Cubic PtCuGaZn from first principles

This crystal was derived from NiCuGaAl (F-43m) by replacing Ni by Pt, then replacing Al by Zn.

r2SCAN: meta-GGA DFT (our DFT code), gave the structure
HSE06: hybrid DFT (our DFT code), relaxed for itself
PBEsol: plane-wave DFT (our DFT code), relaxed for itself
RPA@r2SCAN: random-phase approximation (VASP), at the r2SCAN geometry

Computing times, on virtual CPUs of a shared AMD EPYC server
Method | k-points | One run
r2SCAN (our DFT code) | 10×10×10 | 19 s on 1 CPU
r2SCAN (VASP) | 10×10×10 | not given
PBEsol (our DFT code) | 10×10×10 | 16 s on 1 CPU
mBEEF (VASP) | 10×10×10 | not given
HSE06 (our DFT code) | 8×8×8 | 43 s on 2 CPUs
RPA@r2SCAN (VASP) | n/a | not given
One run is the wall time to compute the 4-atom cell from scratch, at fixed geometry with those k-points, plus any analysis of its bands, orbitals and charges, which differs between methods. The RPA's time for a cell covers about twenty starts of its program, on the primitive cell and several k-meshes, which count as one run.

The RPA's numerical error is about 5 meV per atom in a crystal with a clear gap and 15 in one without, or at times three times that, so it doesn't resolve smaller differences. The Fermi velocity is from interpolated bands, which at times puts it 10 to 20% too low. HSE06 tends to make a metal's bands too wide and its moments too large, so a GGA is often nearer to measurement. The density of states is a broadened average over interpolated bands, and can be 20% or more from the value at the Fermi level itself.

{"space_group": "F-43m (No. 216)", "abc_angstrom": [6.034, 6.034, 6.034], "angles": [90, 90, 90], "sites": [["Zn", "4d", 0.25, 0.25, 0.75], ["Pt", "4a", 0, 0, 0], ["Cu", "4b", 0, 0, 0.5], ["Ga", "4c", 0.25, 0.25, 0.25]]}

At 0 K, PBEsol finds almost no stiffness against one strain, though HSE06 finds no imaginary vibration at the zone centre.

Property | r2SCAN | HSE06 | PBEsol | RPA@r2SCAN
Formation energy (eV/atom) | −0.374 | −0.479 | −0.354 | −0.399
Volume per atom (Å³) | 13.73 | 13.96 | 13.58 | n/a
Bulk modulus (GPa) | n/a | 152 | n/a | n/a
Density of states at E_F (states/eV per atom) | 0.26 | 0.23 | 0.28 | n/a
Shear modulus (GPa) | n/a | 28 | n/a | n/a
Highest phonon at Γ (cm⁻¹) | n/a | 175 | 179 | n/a
Mean Fermi velocity (10⁵ m/s) | 11.9 | 13.7 | 11.3 | n/a

It has no band gap in r2SCAN. It has none in HSE06 either.